Trigonal Ti2Co3Rh3 from first principles

Ti2Co3Rh3 was built from TiRh3 (Pm-3m) by making a 1 + 1 superlattice of Rh and Zn (111) planes, then replacing Zn by Co.

How was it computed?
VASP relaxed the cell in r2SCAN, with PBE PAW potentials (Ti_sv, Co, Rh_pv), a 450 eV cutoff, Gaussian smearing of 0.1 eV. That geometry also served for RPA@r2SCAN (VASP). A copy was also relaxed with PBEsol (VASP).

Computing times, on virtual CPUs of a shared Intel Xeon server
Method | k-points | One run
r2SCAN (VASP) | 9×9×9 | not given
r2SCAN (GPAW) | 9×9×9 | 3.4 min on 8 CPUs
PBEsol (VASP) | 9×9×9 | not given
rMS-RPBEl (VASP) | 9×9×9 | not given
RPA@r2SCAN (VASP) | n/a | not given
One run is the wall time to compute the 8-atom cell from scratch, at fixed geometry with those k-points, plus any analysis of its bands, orbitals and charges, which differs between methods. The RPA's time for a cell covers about twenty starts of its program, on the primitive cell and several k-meshes, which count as one run.

The properties listed below are for a state with no moment on Co. The RPA's numerical error is about 5 meV per atom in a crystal with a clear gap and 15 in one without, or at times three times that, so it doesn't resolve smaller differences. Its formation energies count from magnetic elements whose own energies can be 0.1 to 0.2 eV per atom off. The density of states is a broadened average over interpolated bands, and can be 20% or more from the value at the Fermi level itself.

Where are the atoms?
data_Ti2Co3Rh3
_symmetry_space_group_name_H-M 'R-3m'
_symmetry_Int_Tables_number 166
_cell_length_a 5.262
_cell_length_b 5.262
_cell_length_c 12.713
_cell_angle_alpha 90
_cell_angle_beta 90
_cell_angle_gamma 120
loop_
_atom_site_label
_atom_site_fract_x
_atom_site_fract_y
_atom_site_fract_z
Ti1 0 0 0
Ti2 0 0 0.5
Co1 0 0.5 0
Rh1 0 0.5 0.5

What does the calculation predict?
Formation energy (eV/atom): r2SCAN gives −0.337, PBEsol gives −0.422, RPA@r2SCAN gives −0.382
Volume per atom (Å³): r2SCAN gives 12.70, PBEsol gives 12.46
Density of states at E_F (states/eV per atom): r2SCAN gives 0.98, PBEsol gives 1.20

It has no band gap in r2SCAN, and the states at the Fermi level are mainly Co d and Rh d.

What is known of its stability?
At 0 K, the machine-learned potential PET-OMat-S finds no imaginary vibration in a supercell of 64 atoms.